Orthorhombic HfV3Si8 from first principles

This crystal was built from HfTi3Si8 (Amm2; itself made from TiSi2 by substitution) by replacing Ti by V.

How was it computed?
We optimised the atoms and lattice with plane-wave PBEsol in GPAW, keeping the symmetry. For comparison we relaxed it with the machine-learned potential PET-OMAD-S and r2SCAN (VASP).

Computing times, on virtual CPUs of a shared server
Method | k-points | One run
PBEsol (GPAW) | 9×9×5 | 3.2 min on 8 CPUs
r2SCAN (VASP) | 9×9×5 | not given
PET-OMAD-S | n/a | under 1 s on 1 CPU
One run is the wall time to compute the 12-atom cell from scratch, at fixed geometry with those k-points, plus any analysis of its bands, orbitals and charges, which differs between methods.

The density of states is a broadened average over interpolated bands, and can be 20% or more from the value at the Fermi level itself.

What does the calculation predict?
Property | PBEsol | PET-OMAD-S | r2SCAN
Formation energy (eV/atom) | −0.418 | −0.461 | n/a
Volume per atom (Å³) | 13.65 | 13.52 | 13.77
Bulk modulus (GPa) | n/a | 151 | n/a
Density of states within 0.4 eV of E_F (states/eV per atom) | 0.55 | n/a | 0.47

It has no band gap in PBEsol, and the states at the Fermi level are mainly V d.

What is known of its stability?
At 0 K, PET-OMAD-S finds no imaginary vibration in a supercell of 24 atoms.

Where are the atoms?
The crystal is orthorhombic (Amm2). Its primitive cell in POSCAR format:
HfV3Si8
1.0
0 -3.4764 0
0 -1.7382 6.5791
-7.1592 0 0
Si V Hf
8 3 1
Direct
0.5673 0.8655 0.5
0.4442 0.1116 0.2372
0.2343 0.5314 0.5
0.7463 0.5073 0.2454
0.5695 0.8611 0
0.4442 0.1116 0.7628
0.2514 0.4971 0
0.7463 0.5073 0.7546
0.1035 0.7931 0.233
0.893 0.214 0
0.1035 0.7931 0.767
0.8965 0.207 0.5